Computed properties of Nb3V2Cr (Cmmm)

Nb3V2Cr was derived from V5Cr (Cmmm) by replacing 60% of the V by Nb in an ordered pattern.

How was it computed?
r2SCAN: meta-GGA DFT (our DFT code), gave the structure
HSE06: hybrid DFT (our DFT code), relaxed for itself
PBEsol: plane-wave DFT (our DFT code), relaxed for itself
PET-OMat-S: machine-learned potential, relaxed for itself

Computing times, on virtual CPUs of a shared AMD EPYC server
Method | k-points | One run
r2SCAN (our DFT code) | 9×9×12 | 90 s on 1 CPU
r2SCAN (VASP) | 9×9×12 | not given
PBEsol (our DFT code) | 9×9×12 | 54 s on 1 CPU
r2SCAN (our DFT code, second run) | 9×9×12 | 68 s on 2 CPUs
r2SCAN-L (VASP) | 9×9×12 | not given
HSEsol (our DFT code) | 7×7×10 | 48 s on 6 CPUs
HSE06 (our DFT code) | 7×7×10 | 50 s on 6 CPUs
PET-OMat-S | n/a | under 1 s on 1 CPU
One run is the wall time to compute the 6-atom cell from scratch, at fixed geometry with those k-points, plus any analysis of its bands, orbitals and charges, which differs between methods.

The properties listed below are for a state with no moment on Cr. HSE06 tends to make a metal's bands too wide and its moments too large, so a GGA is often nearer to measurement. The density of states is a broadened average over interpolated bands, and can be 20% or more from the value at the Fermi level itself.

What does the calculation predict?
Formation energy (eV/atom): r2SCAN gives 0.101, HSE06 gives 0.207, PBEsol gives 0.058, PET-OMat-S gives 0.063
Volume per atom (Å³): r2SCAN gives 15.37, HSE06 gives 15.24, PBEsol gives 14.97, PET-OMat-S gives 15.61
Bulk modulus (GPa): HSE06 gives 197, PBEsol gives 196, PET-OMat-S gives 175
Density of states within 0.4 eV of E_F (states/eV per atom): r2SCAN gives 1.33, HSE06 gives 0.87, PBEsol gives 1.41

It has no band gap in r2SCAN, and the states at the Fermi level are mainly V d and Nb d. It has none in HSEsol or HSE06 either.

What is known of its stability?
At 0 K, r2SCAN finds no imaginary vibration at the zone centre. In r2SCAN it is unstable against its elements.

Where are the atoms?
Orthorhombic, Cmmm (No. 65), with a = 4.288 Å, b = 13.692 Å, c = 3.141 Å
Nb 2a (0, 0, 0), 4i (0, 0.3378, 0)
V 4j (0, 0.1697, 1/2)
Cr 2c (0, 1/2, 1/2)